Computed properties of LaNd2SnO (P4/mmm)

LaNd2SnO was derived from La3SnO (Pm-3m) by replacing 66.7% of the La by Gd in an ordered pattern, then replacing Gd by Nd.

The geometry is from PBEsol (VASP, 520 eV cutoff) under symmetry constraints. Values from the machine-learned potential SevenNet-0 follow a separate relaxation.

Computing times, on virtual CPUs of a shared AMD EPYC server
Method | k-points | One run
PBEsol (VASP) | 8×8×7 | 2.1 min on 6 CPUs
SevenNet-0 | n/a | under 1 s on 1 CPU
One run is the wall time to compute the 5-atom cell from scratch, at fixed geometry with those k-points, plus any analysis of its bands, orbitals and charges, which differs between methods.

PBEsol: Without U the 4f levels lie too near the Fermi level. The density of states is a broadened average over interpolated bands, and can be 20% or more from the value at the Fermi level itself. The spins were started parallel, and another order may lie lower.

Property | PBEsol | SevenNet-0
Formation energy (eV/atom) | −1.669 | −1.567
Spin moment per atom (μB) | 1.58 | n/a
Volume per atom (Å³) | 23.56 | 25.01
Bulk modulus (GPa) | n/a | 74
Density of states at E_F (states/eV per atom) | 2.52 | n/a

It has no band gap in PBEsol, and the states at the Fermi level are mainly Nd f. PBEsol in our DFT code has no result, as its electronic state failed the program's own checks. PBEsol+U in our DFT code has no result, as its electronic state failed the program's own checks.

At 0 K, SevenNet-0 finds it unstable, with imaginary vibration in a supercell of 40 atoms (down to 33i cm⁻¹).

Tetragonal, P4/mmm (No. 123), with a = 4.859 Å, c = 4.989 Å
O 1d (1/2, 1/2, 1/2)
Sn 1a (0, 0, 0)
Nd 2e (0, 1/2, 1/2)
La 1c (1/2, 1/2, 0)